Relaxed structures: AgCu5Sn2

The amount of Sb in AgCu5Sn2 was varied, by putting it in place of one Sn atom (site 2 of 2) in cells of 32 and 16 atoms. In each cell the atoms and the lattice relaxed.

AgCu5Sn2 (Pmm2), relaxed in BEEF-vdW (VASP):
{"group": "Pmm2", "cell": {"a": 4.438, "b": 5.893, "c": 4.87}, "sites": [["Ag", "1c", 0.5, 0, 0.2989], ["Cu", "1b", 0, 0.5, 0.682], ["Cu", "2g", 0, 0.2717, 0.1546], ["Cu", "2h", 0.5, 0.2708, 0.8364], ["Sn", "1a", 0, 0, 0.6962], ["Sn", "1d", 0.5, 0.5, 0.3409]]}

Sb substituting for Sn (site 2 of 2) in AgCu5Sn2 (Pmm2), 12.5% Sb, relaxed in r2SCAN (VASP) (doubtful: the cells may differ in a second way, such as a distortion that only some of them made, so their differences needn't come from the stated change):
{"group": "Imm2", "cell": {"a": 8.619, "b": 11.561, "c": 9.677}, "sites": [["Ag", "4c", 0.2273, 0, 0.8529], ["Ag", "4c", 0.2315, 0, 0.3477], ["Cu", "4d", 0, 0.1544, 0.4269], ["Cu", "4d", 0, 0.1584, 0.9354], ["Cu", "4d", 0, 0.2597, 0.1647], ["Cu", "4d", 0, 0.2612, 0.658], ["Cu", "4d", 0, 0.3797, 0.4219], ["Cu", "4d", 0, 0.382, 0.9242], ["Cu", "8e", 0.2492, 0.3622, 0.0782], ["Cu", "8e", 0.2495, 0.1358, 0.081], ["Sb", "2a", 0, 0, 0.6294], ["Sn", "2a", 0, 0, 0.1349], ["Sn", "2b", 0, 0.5, 0.1651], ["Sn", "2b", 0, 0.5, 0.6619], ["Sn", "8e", 0.2481, 0.2492, 0.8272]]}

Sb substituting for Sn (site 2 of 2) in AgCu5Sn2 (Pmm2), 12.5% Sb, relaxed in PBEsol (VASP) (doubtful: the cells may differ in a second way, such as a distortion that only some of them made, so their differences needn't come from the stated change):
{"group": "Imm2", "cell": {"a": 8.605, "b": 11.395, "c": 9.596}, "sites": [["Ag", "4c", 0.2388, 0, 0.8524], ["Ag", "4c", 0.2418, 0, 0.3483], ["Cu", "4d", 0, 0.1429, 0.4224], ["Cu", "4d", 0, 0.1462, 0.9299], ["Cu", "4d", 0, 0.2545, 0.1608], ["Cu", "4d", 0, 0.2554, 0.6553], ["Cu", "4d", 0, 0.3732, 0.422], ["Cu", "4d", 0, 0.3757, 0.9248], ["Cu", "8e", 0.2491, 0.3645, 0.0792], ["Cu", "8e", 0.2498, 0.1347, 0.0812], ["Sb", "2a", 0, 0, 0.6439], ["Sn", "2a", 0, 0, 0.1478], ["Sn", "2b", 0, 0.5, 0.1636], ["Sn", "2b", 0, 0.5, 0.6595], ["Sn", "8e", 0.2482, 0.2496, 0.8278]]}

Sb substituting for Sn (site 2 of 2) in AgCu5Sn2 (Pmm2), 12.5% Sb, relaxed in BEEF-vdW (VASP) (doubtful: the cells may differ in a second way, such as a distortion that only some of them made, so their differences needn't come from the stated change):
{"group": "Imm2", "cell": {"a": 8.823, "b": 11.762, "c": 9.873}, "sites": [["Ag", "4c", 0.2331, 0, 0.8529], ["Ag", "4c", 0.2361, 0, 0.3492], ["Cu", "4d", 0, 0.1493, 0.4247], ["Cu", "4d", 0, 0.1521, 0.9316], ["Cu", "4d", 0, 0.2562, 0.1624], ["Cu", "4d", 0, 0.2578, 0.657], ["Cu", "4d", 0, 0.3764, 0.4223], ["Cu", "4d", 0, 0.3787, 0.9248], ["Cu", "8e", 0.2489, 0.3632, 0.079], ["Cu", "8e", 0.2499, 0.1356, 0.0808], ["Sb", "2a", 0, 0, 0.636], ["Sn", "2a", 0, 0, 0.1413], ["Sn", "2b", 0, 0.5, 0.1646], ["Sn", "2b", 0, 0.5, 0.6612], ["Sn", "8e", 0.2481, 0.2495, 0.827]]}

Sb substituting for Sn (site 2 of 2) in AgCu5Sn2 (Pmm2), 25% Sb, relaxed in r2SCAN (VASP):
{"group": "Fmm2", "cell": {"a": 8.653, "b": 11.555, "c": 9.647}, "sites": [["Ag", "8d", 0.2489, 0, 0.851], ["Cu", "8c", 0, 0.1355, 0.4232], ["Cu", "8c", 0, 0.1398, 0.9276], ["Cu", "8c", 0, 0.2485, 0.1603], ["Cu", "16e", 0.2489, 0.1369, 0.0801], ["Sb", "4a", 0, 0, 0.6478], ["Sn", "4a", 0, 0, 0.1511], ["Sn", "8b", 0.25, 0.25, 0.3282]]}

Sb substituting for Sn (site 2 of 2) in AgCu5Sn2 (Pmm2), 25% Sb, relaxed in PBEsol (VASP):
{"group": "Fmm2", "cell": {"a": 8.62, "b": 11.396, "c": 9.594}, "sites": [["Ag", "8d", 0.2493, 0, 0.3507], ["Cu", "8c", 0, 0.135, 0.4235], ["Cu", "8c", 0, 0.136, 0.9255], ["Cu", "8c", 0, 0.249, 0.1583], ["Cu", "16e", 0.2487, 0.1354, 0.0801], ["Sb", "4a", 0, 0, 0.6531], ["Sn", "4a", 0, 0, 0.1551], ["Sn", "8b", 0.25, 0.25, 0.3278]]}

Sb substituting for Sn (site 2 of 2) in AgCu5Sn2 (Pmm2), 25% Sb, relaxed in BEEF-vdW (VASP):
{"group": "Fmm2", "cell": {"a": 8.836, "b": 11.775, "c": 9.86}, "sites": [["Ag", "8d", 0.2491, 0, 0.8517], ["Cu", "8c", 0, 0.1352, 0.4231], ["Cu", "8c", 0, 0.1384, 0.9265], ["Cu", "8c", 0, 0.2488, 0.1593], ["Cu", "16e", 0.2489, 0.1364, 0.0803], ["Sb", "4a", 0, 0, 0.6494], ["Sn", "4a", 0, 0, 0.1529], ["Sn", "8b", 0.25, 0.25, 0.3276]]}
